Relaxed structures: Hf2RuNi

In Hf2RuNi, every Ru atom was replaced by Mn or Ir. Each began in the structure of Hf2RuNi, and the atoms and the lattice relaxed within its symmetry.

Hf2MnNi (P4/mmm), held on the lattice of Hf2RuNi, relaxed in PBEsol (VASP):
{"group": "P4/mmm", "cell": {"a": 3.166, "c": 6.372}, "sites": [["Hf", "2g", 0, 0, 0.2582], ["Mn", "1d", 0.5, 0.5, 0.5], ["Ni", "1c", 0.5, 0.5, 0]]}
